Crystal record: RhCo2 (Immm)

The starting structure is that of Co (Fm-3m), with 1/3 of the Co replaced by Rh in one ordered arrangement.

How was it computed?
We optimised the atoms and lattice with plane-wave PBE in VASP, keeping the symmetry. We then ran all-electron LDA (FLEUR) on the result. For comparison we relaxed it with the machine-learned potential MACE-MPA-0.

Computing times, on virtual CPUs of a shared server
Method | k-points | One run
PBE (VASP) | 13×13×13 | not given
LDA (FLEUR) | 13×13×13 | 10 min on 2 CPUs
MACE-MPA-0 | n/a | under 1 s on 1 CPU
One run is the wall time to compute the 3-atom cell from scratch, at fixed geometry with those k-points, plus any analysis of its bands, orbitals and charges, which differs between methods.

The density of states is a broadened average over interpolated bands, and can be 20% or more from the value at the Fermi level itself. Bulk RhCo2 was computed with parallel spins. At its relaxed geometry under PBE, the lower of two antiparallel starts ends about 35 meV per magnetic atom higher, and no other order was tried.

Where are the atoms?
The crystal is orthorhombic (Immm). Its primitive cell in JSON:
{"lattice_angstrom": [[-2.6138, 0.0, 0.0], [0.0, 3.5961, 0.0], [1.3069, -1.798, -3.9003]], "species": ["Co", "Co", "Rh"], "fractional": [[0.6708, 0.6708, 0.3415], [0.3292, 0.3292, 0.6585], [0.0, 0.0, 0.0]]}

What is known of its stability?
At 0 K, PBE finds no imaginary vibration at the zone centre. In PBE it is unstable against its elements.

What does the calculation predict?
Formation energy (eV/atom): PBE gives 0.067, MACE-MPA-0 gives 0.061
Spin moment per atom (μB): PBE gives 1.43, LDA gives 1.26
Volume per atom (Å³): PBE gives 12.22, MACE-MPA-0 gives 12.31
Bulk modulus (GPa): MACE-MPA-0 gives 208
Density of states at E_F (states/eV per atom): PBE gives 1.37, LDA gives 1.72

It has no band gap in PBE, and the states at the Fermi level are mainly Co d and Rh d.